Relaxed structures: FePdP

Films of FePdP with (100) faces were cut to different thicknesses. Each has the bulk's composition, and bare surfaces. Indices refer to the conventional cell of the ordered crystal (P4/nmm). The in-plane lattice was held at the bulk's, and all atoms relaxed.

FePdP (P4/nmm), relaxed in r2SCAN+rVV10:
{"group": "P4/nmm", "origin": 2, "cell": {"a": 3.627, "c": 5.706}, "sites": [["Fe", "2a", 0.25, 0.75, 0], ["P", "2c", 0.25, 0.25, 0.21], ["Pd", "2c", 0.25, 0.25, 0.6115]]}

The (100) surface of FePdP (P4/nmm), 5.4 Å film, spin-polarized, relaxed in r2SCAN:
9
Lattice="3.6465 0 0 0 5.7095 0 0 0 16.5989" pbc="T T F"
P 1.823 4.411 6.275
Fe 0 0.022 6.539
Pd 1.823 2.127 6.752
P 0 1.39 8.299
Pd 0 3.669 8.299
Fe 1.823 5.626 8.299
Pd 1.823 2.127 9.847
Fe 0 0.022 10.06
P 1.823 4.411 10.324

The (100) surface of FePdP (P4/nmm), 5.4 Å film, spin-polarized, relaxed in PBEsol:
9
Lattice="3.5975 0 0 0 5.7187 0 0 0 16.5989" pbc="T T F"
P 1.799 4.448 6.371
Fe 0 0.006 6.534
Pd 1.799 2.145 6.801
P 0 1.312 8.299
Pd 0 3.688 8.299
Fe 1.799 5.646 8.299
Pd 1.799 2.145 9.798
Fe 0 0.006 10.065
P 1.799 4.448 10.228

The (100) surface of FePdP (P4/nmm), 5.4 Å film, spin-polarized, relaxed in r2SCAN+rVV10:
9
Lattice="3.6276 0 0 0 5.7069 0 0 0 16.5989" pbc="T T F"
P 1.814 4.404 6.277
Fe 0 0.025 6.539
Pd 1.814 2.125 6.758
P 0 1.391 8.299
Pd 0 3.672 8.299
Fe 1.814 5.623 8.299
Pd 1.814 2.125 9.841
Fe 0 0.025 10.06
P 1.814 4.404 10.322

The (100) surface of FePdP (P4/nmm), 7.2 Å film, spin-polarized, relaxed in r2SCAN:
12
Lattice="3.6465 0 0 0 5.7095 0 0 0 18.3984" pbc="T T F"
P 1.823 4.409 6.166
Fe 0 5.676 6.505
Pd 1.823 2.159 6.816
Fe 1.823 5.613 8.238
P 0 1.346 8.265
Pd 0 3.657 8.389
Pd 1.823 2.053 10.01
P 1.823 4.363 10.134
Fe 0 0.097 10.16
Pd 0 3.55 11.583
Fe 1.823 0.033 11.894
P 0 1.301 12.232

The (100) surface of FePdP (P4/nmm), 7.2 Å film, spin-polarized, relaxed in PBEsol:
12
Lattice="3.5975 0 0 0 5.7187 0 0 0 18.3984" pbc="T T F"
P 1.799 4.391 6.449
Fe 0 5.647 6.481
Pd 1.799 2.099 6.848
P 0 1.209 8.234
Pd 0 3.587 8.338
Fe 1.799 5.598 8.275
Fe 0 0.12 10.123
Pd 1.799 2.132 10.06
P 1.799 4.51 10.164
Pd 0 3.619 11.551
Fe 1.799 0.072 11.918
P 0 1.328 11.949

The (100) surface of FePdP (P4/nmm), 7.2 Å film, spin-polarized, relaxed in r2SCAN+rVV10:
12
Lattice="3.6276 0 0 0 5.7069 0 0 0 18.3984" pbc="T T F"
P 1.814 4.402 6.169
Fe 0 5.682 6.508
Pd 1.814 2.159 6.824
Fe 1.814 5.613 8.235
P 0 1.348 8.276
Pd 0 3.658 8.392
Pd 1.814 2.049 10.006
P 1.814 4.359 10.122
Fe 0 0.094 10.163
Pd 0 3.548 11.574
Fe 1.814 0.025 11.891
P 0 1.305 12.23

The (100) surface of FePdP (P4/nmm), 9.0 Å film, spin-polarized, relaxed in r2SCAN:
15
Lattice="3.6465 0 0 0 5.7095 0 0 0 20.1978" pbc="T T F"
P 1.823 4.412 6.12
Fe 0 5.64 6.464
Pd 1.823 2.199 6.841
P 0 1.322 8.186
Fe 1.823 5.627 8.178
Pd 0 3.638 8.458
Fe 0 0.115 10.099
Pd 1.823 2.111 10.099
P 1.823 4.452 10.099
Pd 0 3.638 11.74
P 0 1.322 12.012
Fe 1.823 5.627 12.02
Pd 1.823 2.199 13.357
Fe 0 5.64 13.734
P 1.823 4.412 14.077

The (100) surface of FePdP (P4/nmm), 9.0 Å film, spin-polarized, relaxed in PBEsol:
15
Lattice="3.5975 0 0 0 5.7187 0 0 0 20.1978" pbc="T T F"
P 1.799 4.438 6.403
Fe 0 5.703 6.479
Pd 1.799 2.169 6.87
Fe 1.799 5.644 8.239
P 0 1.252 8.253
Pd 0 3.62 8.402
Fe 0 0.083 10.099
Pd 1.799 2.184 10.099
P 1.799 4.516 10.099
Pd 0 3.62 11.796
P 0 1.252 11.944
Fe 1.799 5.644 11.959
Pd 1.799 2.169 13.327
Fe 0 5.703 13.718
P 1.799 4.438 13.795

The (100) surface of FePdP (P4/nmm), 9.0 Å film, spin-polarized, relaxed in r2SCAN+rVV10:
15
Lattice="3.6276 0 0 0 5.7069 0 0 0 20.1978" pbc="T T F"
P 1.814 4.404 6.135
Fe 0 5.652 6.471
Pd 1.814 2.194 6.853
P 0 1.324 8.207
Fe 1.814 5.623 8.184
Pd 0 3.638 8.462
Fe 0 0.108 10.099
Pd 1.814 2.105 10.099
P 1.814 4.444 10.099
Pd 0 3.638 11.736
P 0 1.324 11.991
Fe 1.814 5.623 12.014
Pd 1.814 2.194 13.345
Fe 0 5.652 13.726
P 1.814 4.404 14.063

The (100) surface of FePdP (P4/nmm), 10.8 Å film, spin-polarized, relaxed in r2SCAN:
18
Lattice="3.6465 0 0 0 5.7095 0 0 0 21.9973" pbc="T T F"
P 1.823 4.361 6.05
Fe 0 5.59 6.424
Pd 1.823 2.168 6.852
Fe 1.823 5.546 8.117
P 0 1.263 8.171
Pd 0 3.571 8.479
Fe 0 0.059 10.053
P 1.823 4.436 10.071
Pd 1.823 2.109 10.172
Pd 0 3.601 11.826
P 0 1.274 11.926
Fe 1.823 5.65 11.944
Pd 1.823 2.139 13.518
P 1.823 4.446 13.826
Fe 0 0.163 13.881
Pd 0 3.541 15.145
Fe 1.823 0.12 15.573
P 0 1.348 15.947

The (100) surface of FePdP (P4/nmm), 10.8 Å film, spin-polarized, relaxed in PBEsol:
18
Lattice="3.5975 0 0 0 5.7187 0 0 0 21.9973" pbc="T T F"
P 1.799 4.367 6.396
Fe 0 5.625 6.485
Pd 1.799 2.103 6.873
P 0 1.195 8.24
Fe 1.799 5.582 8.236
Pd 0 3.55 8.414
Fe 0 0.016 10.068
Pd 1.799 2.154 10.148
P 1.799 4.476 10.129
Pd 0 3.565 11.849
P 0 1.243 11.868
Fe 1.799 5.702 11.929
Pd 1.799 2.169 13.583
Fe 0 0.137 13.761
P 1.799 4.524 13.757
Pd 0 3.616 15.125
Fe 1.799 0.094 15.512
P 0 1.352 15.601

The (100) surface of FePdP (P4/nmm), 10.8 Å film, spin-polarized, relaxed in r2SCAN+rVV10:
18
Lattice="3.6276 0 0 0 5.7069 0 0 0 21.9973" pbc="T T F"
P 1.814 4.355 6.075
Fe 0 5.603 6.44
Pd 1.814 2.161 6.859
Fe 1.814 5.549 8.131
P 0 1.27 8.197
Pd 0 3.574 8.479
Fe 0 0.055 10.062
P 1.814 4.429 10.074
Pd 1.814 2.106 10.167
Pd 0 3.601 11.83
P 0 1.278 11.923
Fe 1.814 5.652 11.935
Pd 1.814 2.133 13.518
P 1.814 4.437 13.8
Fe 0 0.158 13.866
Pd 0 3.546 15.138
Fe 1.814 0.104 15.557
P 0 1.352 15.922
